Y6LuScO2 (Fm-3m)

This crystal was modelled from Y3ScO (Pm-3m) by replacing 50% of the Sc by Lu in an ordered pattern.

Method
r2SCAN: meta-GGA DFT (our DFT code), gave the structure
HSE06: hybrid DFT (our DFT code), relaxed for itself
PBEsol: plane-wave DFT (our DFT code), relaxed for itself
SevenNet-l3i5: machine-learned potential, relaxed for itself

Computing times, on virtual CPUs of a shared AMD EPYC server
Method | k-points | One run
r2SCAN (our DFT code) | 7×7×7 | 47 s on 1 CPU
r2SCAN (VASP) | 7×7×7 | not given
PBEsol (our DFT code) | 7×7×7 | 29 s on 1 CPU
LAK (VASP) | 7×7×7 | not given
OFR2 (VASP) | 7×7×7 | not given
HSE06 (our DFT code) | 7×7×7 | 31 s on 12 CPUs
HSEsol (our DFT code) | 7×7×7 | 28 s on 12 CPUs
SevenNet-l3i5 | n/a | under 1 s on 1 CPU
One run is the wall time to compute the 10-atom cell from scratch, at fixed geometry with those k-points, plus any analysis of its bands, orbitals and charges, which differs between methods.

HSE06 tends to make a metal's bands too wide and its moments too large, so a GGA is often nearer to measurement. The density of states is a broadened average over interpolated bands, and can be 20% or more from the value at the Fermi level itself.

Structure
The crystal is cubic (Fm-3m). Its primitive cell in extended XYZ format, in Å:
10
Lattice="4.8981 0 4.8981 0 4.8981 4.8981 -4.8981 0 4.8981" pbc="T T T"
O -2.449 2.449 7.347
O 2.449 2.449 7.347
Lu 0 0 0
Sc 0 0 4.898
Y 0 2.449 2.449
Y 0 2.449 7.347
Y 2.449 0 2.449
Y -2.449 0 2.449
Y -2.449 2.449 4.898
Y 2.449 2.449 4.898

Stability
At 0 K, r2SCAN finds no imaginary vibration at the zone centre, though HSE06 finds it unstable against strain.

Properties
Property | Method and value
Formation energy (eV/atom) | r2SCAN gives −1.187, HSE06 gives −1.093, PBEsol gives −1.167, SevenNet-l3i5 gives −1.202
Volume per atom (Å³) | r2SCAN gives 23.50, HSE06 gives 23.68, PBEsol gives 22.41, SevenNet-l3i5 gives 22.84
Bulk modulus (GPa) | PBEsol gives 70, SevenNet-l3i5 gives 75
Density of states within 0.4 eV of E_F (states/eV per atom) | r2SCAN gives 1.14, HSE06 gives 1.01, PBEsol gives 1.09
Shear modulus (GPa) | PBEsol gives 30, SevenNet-l3i5 gives 29
Debye temperature from elasticity (K) | PBEsol gives 267, SevenNet-l3i5 gives 265

It has no band gap in r2SCAN. It has none in HSE06 or HSEsol either.